Relaxed structures: Ba2Au3AgGa4

In Ba2Au3AgGa4, one Ba atom in 6 was replaced by Ca, Cs or La. All runs used one cell of 30 atoms, in which the atoms and the lattice relaxed.

Ba2Au3AgGa4 (C222), relaxed in PBEsol:
{"group": "C222", "cell": {"a": 6.515, "b": 6.522, "c": 10.423}, "sites": [["Ag", "2a", 0, 0, 0], ["Au", "2b", 0, 0.5, 0], ["Au", "4k", 0.25, 0.25, 0.3736], ["Ba", "4k", 0.25, 0.25, 0.7468], ["Ga", "2c", 0, 0.5, 0.5], ["Ga", "2d", 0, 0, 0.5], ["Ga", "4k", 0.25, 0.25, 0.1227]]}

Ca substituting for Ba in Ba2Au3AgGa4 (C222), 1 in 6, relaxed in PBEsol:
30
Lattice="4.5451 -4.545 0 4.5932 9.1381 0 0 0 10.4768" pbc="T T T"
Ag 4.561 0.016 0.003
Au 2.289 2.289 0.002
Ag 4.583 4.638 0.047
Ag 4.588 9.078 0.047
Au 6.914 2.311 0.052
Au 6.802 6.859 0.052
Ga 2.271 -0.007 1.314
Ga 2.307 4.584 1.314
Ga 6.858 4.585 1.326
Ca 4.585 6.858 2.622
Ba 4.552 -2.268 2.652
Ba 4.57 2.301 2.652
Au 2.24 -0.032 3.896
Au 2.337 4.609 3.896
Au 6.858 4.585 3.862
Ga 4.561 0.016 5.211
Ga 2.289 2.289 5.215
Ga 6.902 2.329 5.211
Ga 4.602 4.631 5.207
Ga 6.813 6.841 5.211
Ga 4.569 9.084 5.207
Au 4.533 -2.283 6.545
Au 4.589 2.315 6.545
Au 4.585 6.858 6.586
Ba 2.289 0.02 7.82
Ba 6.834 0.012 7.82
Ba 6.858 4.585 7.825
Ga 4.585 6.858 9.149
Ga 4.512 -2.302 9.215
Ga 4.61 2.334 9.215

Ca substituting for Ba in Ba2Au3AgGa4 (C222), 1 in 6, relaxed in r2SCAN:
30
Lattice="4.5948 -4.5957 0 4.6464 9.2431 0 0 0 10.5576" pbc="T T T"
Ag 4.612 0.017 0.008
Au 2.315 2.315 0.008
Au 6.992 2.341 0.061
Ag 4.636 4.686 0.05
Au 6.878 6.936 0.061
Ag 4.64 9.187 0.05
Ga 2.291 -0.012 1.318
Ga 2.338 4.643 1.318
Ga 6.935 4.639 1.333
Ca 4.638 6.937 2.629
Ba 4.6 -2.297 2.678
Ba 4.624 2.332 2.678
Au 2.259 -0.039 3.936
Au 6.935 4.639 3.897
Au 2.37 4.669 3.936
Ga 4.612 0.017 5.241
Ga 2.315 2.315 5.247
Ga 7.009 2.361 5.245
Ga 4.659 4.716 5.24
Ga 6.862 6.916 5.245
Ga 4.617 9.158 5.24
Au 4.575 -2.316 6.555
Au 4.649 2.35 6.555
Au 4.638 6.937 6.658
Ba 2.317 0.025 7.88
Ba 6.907 0.01 7.88
Ba 6.935 4.639 7.892
Ga 4.638 6.937 9.248
Ga 4.562 -2.325 9.303
Ga 4.662 2.359 9.303

Ca substituting for Ba in Ba2Au3AgGa4 (C222), 1 in 6, relaxed in HSE06:
30
Lattice="4.6178 -4.6178 0 4.6932 9.3109 0 0 0 10.5567" pbc="T T T"
Ag 4.643 0.025 0.003
Au 2.334 2.334 0.005
Au 7.031 2.358 0.061
Ag 4.664 4.715 0.05
Au 6.948 7.003 0.061
Ag 4.697 9.264 0.05
Ga 2.318 0.003 1.313
Ga 6.968 0.047 1.313
Ga 6.99 4.681 1.306
Ca 4.681 6.989 2.62
Ba 4.625 -2.307 2.691
Ba 4.661 2.357 2.691
Au 2.273 -0.037 3.934
Au 2.395 4.705 3.934
Au 6.99 4.681 3.878
Ga 4.643 0.025 5.243
Ga 2.334 2.334 5.25
Ga 4.705 4.761 5.244
Ga 4.656 9.218 5.244
Ga 7.066 2.396 5.251
Ga 6.913 6.965 5.251
Au 4.601 -2.325 6.562
Au 4.685 2.376 6.562
Au 4.681 6.989 6.674
Ba 2.331 0.026 7.868
Ba 6.955 0.024 7.868
Ba 6.99 4.681 7.894
Ga 4.595 -2.328 9.298
Ga 4.691 2.378 9.298
Ga 4.681 6.989 9.265

Cs substituting for Ba in Ba2Au3AgGa4 (C222), 1 in 6, relaxed in PBEsol:
30
Lattice="4.6196 -4.6119 0 4.657 9.2612 0 0 0 10.453" pbc="T T T"
Au 2.322 2.318 0.001
Ga 6.961 4.643 1.207
Ga 2.343 0.027 1.277
Ga 6.921 -0.002 1.277
Ba 4.609 -2.314 2.636
Ba 4.655 2.339 2.636
Cs 4.651 6.949 2.641
Au 6.901 -0.027 3.912
Au 2.363 0.052 3.912
Au 6.961 4.643 3.973
Ga 2.346 -2.265 5.249
Ga 6.919 2.29 5.249
Ga 0.046 0.036 5.252
Ga 4.632 0.012 5.254
Ga 2.322 2.318 5.255
Ga 4.599 4.601 5.252
Au 4.651 6.949 6.508
Au 4.648 -2.278 6.586
Au 4.617 2.303 6.586
Ba 2.327 0.011 7.822
Ba 6.938 0.014 7.822
Ba 6.961 4.643 7.785
Ga 4.651 6.949 9.132
Ga 4.636 -2.301 9.19
Ga 4.628 2.326 9.19
Au 2.308 -2.277 10.405
Ag 0.032 -0.016 10.419
Ag 4.632 0.012 10.448
Au 6.956 2.302 10.405
Ag 4.613 4.653 10.419

Cs substituting for Ba in Ba2Au3AgGa4 (C222), 1 in 6, relaxed in r2SCAN:
30
Lattice="4.6256 -4.6146 0 4.5837 9.1872 0 0 0 11.0551" pbc="T T T"
Ag 4.612 -0.014 0.01
Au 2.299 2.293 0.025
Ga 6.903 4.58 0.71
Ga 6.79 -0.147 1.453
Ga 2.433 0.119 1.453
Cs 4.591 6.887 2.734
Ba 4.458 -2.462 2.815
Ba 4.765 2.434 2.815
Au 6.83 -0.109 4.097
Au 2.393 0.081 4.097
Au 6.903 4.58 4.761
Ga 4.612 -0.014 5.512
Ga 2.299 2.293 5.513
Ga 2.295 -2.117 5.609
Ga 0.195 -0.018 5.609
Ga 6.928 2.089 5.609
Ga 4.402 4.605 5.609
Au 4.642 -2.29 6.913
Au 4.581 2.262 6.913
Au 4.591 6.887 7.022
Ba 6.903 4.58 8.206
Ba 6.861 -0.068 8.275
Ba 2.362 0.04 8.275
Ga 4.661 -2.292 9.669
Ga 4.562 2.264 9.669
Ga 4.591 6.887 9.71
Au 2.372 -2.084 10.938
Au 6.851 2.056 10.938
Ag 0.228 0.037 10.962
Ag 4.37 4.549 10.962

Cs substituting for Ba in Ba2Au3AgGa4 (C222), 1 in 6, relaxed in HSE06:
30
Lattice="4.6977 -4.6889 0 4.7662 9.4464 0 0 0 10.5492" pbc="T T T"
Au 2.372 2.367 0.008
Ga 7.104 4.746 1.157
Ga 2.386 0.03 1.26
Ga 7.055 0.016 1.26
Ba 4.685 -2.354 2.653
Ba 4.756 2.4 2.653
Cs 4.755 7.091 2.691
Au 7.012 -0.032 3.932
Au 2.429 0.078 3.932
Au 7.104 4.746 4.068
Ga 2.412 -2.271 5.305
Ga 4.721 0.023 5.311
Ga 0.08 0.061 5.313
Ga 7.029 2.317 5.305
Ga 2.372 2.367 5.307
Ga 4.664 4.673 5.313
Au 4.755 7.091 6.535
Au 4.744 -2.298 6.676
Au 4.697 2.344 6.676
Ba 7.104 4.746 7.825
Ba 2.379 0.025 7.902
Ba 7.062 0.021 7.902
Ga 4.755 7.091 9.188
Ga 4.707 -2.351 9.32
Ga 4.734 2.397 9.32
Au 2.321 -2.306 10.482
Ag 4.721 0.023 10.546
Au 7.12 2.352 10.482
Ag 4.705 4.782 10.507
Ag 4.805 9.399 10.507

La substituting for Ba in Ba2Au3AgGa4 (C222), 1 in 6, relaxed in PBEsol:
30
Lattice="4.5486 -4.5517 0 4.6006 9.1554 0 0 0 10.4536" pbc="T T T"
Ag 4.566 0.017 0.011
Au 2.292 2.293 0.009
Au 6.932 2.352 0.042
Ag 9.105 4.533 0.04
Ag 4.628 4.657 0.04
Au 6.801 6.838 0.042
Ga 2.239 -0.034 1.289
Ga 2.344 4.621 1.289
Ga 6.866 4.595 1.376
Ba 4.564 -2.265 2.627
Ba 4.568 2.3 2.627
La 4.592 6.871 2.714
Au 2.257 -0.018 3.869
Au 2.327 4.604 3.869
Au 6.866 4.595 3.901
Ga 4.566 0.017 5.193
Ga 2.292 2.293 5.194
Ga 6.869 2.311 5.196
Ga 4.585 4.598 5.196
Ga 6.864 6.879 5.196
Ga 4.599 9.143 5.196
Au 4.549 -2.274 6.546
Au 4.583 2.308 6.546
Au 4.592 6.871 6.517
Ba 2.288 0.02 7.818
Ba 2.295 4.566 7.818
Ba 6.866 4.595 7.781
Ga 4.592 6.871 9.092
Ga 4.505 -2.313 9.203
Ga 4.627 2.348 9.203

La substituting for Ba in Ba2Au3AgGa4 (C222), 1 in 6, relaxed in r2SCAN:
30
Lattice="4.5966 -4.5998 0 4.6503 9.2534 0 0 0 10.5508" pbc="T T T"
Ag 4.615 0.018 0.015
Au 2.316 2.318 0.012
Au 6.999 2.381 0.044
Ag 9.199 4.59 0.041
Ag 4.68 4.699 0.041
Au 6.88 6.909 0.044
Ga 2.258 -0.041 1.297
Ga 2.374 4.677 1.297
Ga 6.94 4.645 1.39
Ba 4.614 -2.289 2.654
Ba 4.615 2.325 2.654
La 4.641 6.944 2.728
Au 2.277 -0.022 3.915
Au 6.94 4.645 3.943
Au 2.356 4.658 3.915
Ga 4.615 0.018 5.236
Ga 2.316 2.318 5.239
Ga 6.957 2.339 5.242
Ga 4.637 4.663 5.243
Ga 6.922 6.95 5.242
Ga 4.646 9.226 5.243
Au 4.594 -2.301 6.578
Au 4.635 2.337 6.578
Au 4.641 6.944 6.586
Ba 2.314 0.022 7.891
Ba 2.319 4.614 7.891
Ba 6.94 4.645 7.858
Ga 4.641 6.944 9.199
Ga 4.554 -2.334 9.297
Ga 4.675 2.37 9.297

La substituting for Ba in Ba2Au3AgGa4 (C222), 1 in 6, relaxed in HISS:
30
Lattice="4.6049 -4.6069 0 4.6569 9.2658 0 0 0 10.5718" pbc="T T T"
Ag 4.622 0.017 0.019
Au 2.32 2.321 0.013
Au 7.021 2.389 0.045
Ag 9.206 4.584 0.046
Ag 4.695 4.716 0.046
Au 6.88 6.911 0.045
Ga 2.258 -0.047 1.294
Ga 2.381 4.689 1.294
Ga 6.951 4.65 1.406
Ba 4.619 -2.297 2.666
Ba 4.625 2.332 2.666
La 4.648 6.954 2.759
Au 2.285 -0.02 3.907
Au 2.355 4.661 3.907
Au 6.951 4.65 3.961
Ga 4.622 0.017 5.235
Ga 2.32 2.321 5.24
Ga 6.964 2.33 5.252
Ga 4.632 4.667 5.252
Ga 6.937 6.97 5.252
Ga 4.664 9.241 5.252
Au 4.604 -2.302 6.6
Au 4.64 2.337 6.6
Au 4.648 6.954 6.598
Ba 2.321 0.026 7.9
Ba 6.924 0.009 7.9
Ba 6.951 4.65 7.853
Ga 4.648 6.954 9.202
Ga 4.549 -2.348 9.324
Ga 4.695 2.383 9.324

La substituting for Ba in Ba2Au3AgGa4 (C222), 1 in 6, relaxed in HSE06:
30
Lattice="4.6135 -4.6155 0 4.6648 9.2824 0 0 0 10.6035" pbc="T T T"
Ag 4.631 0.017 0.017
Au 2.324 2.325 0.013
Au 7.034 2.393 0.046
Ag 9.223 4.59 0.046
Ag 4.703 4.726 0.046
Au 6.892 6.923 0.046
Ga 2.262 -0.047 1.299
Ga 2.386 4.697 1.299
Ga 6.963 4.658 1.411
Ba 4.628 -2.301 2.67
Ba 4.633 2.335 2.67
La 4.656 6.966 2.764
Au 2.287 -0.021 3.916
Au 2.36 4.67 3.916
Au 6.963 4.658 3.968
Ga 4.631 0.017 5.253
Ga 2.324 2.325 5.257
Ga 6.975 2.336 5.267
Ga 4.643 4.673 5.267
Ga 6.951 6.98 5.267
Ga 4.67 9.259 5.267
Au 4.613 -2.306 6.626
Au 4.648 2.34 6.626
Au 4.656 6.966 6.618
Ba 2.323 0.024 7.928
Ba 2.324 4.626 7.928
Ba 6.963 4.658 7.881
Ga 4.656 6.966 9.229
Ga 4.559 -2.354 9.35
Ga 4.702 2.388 9.35
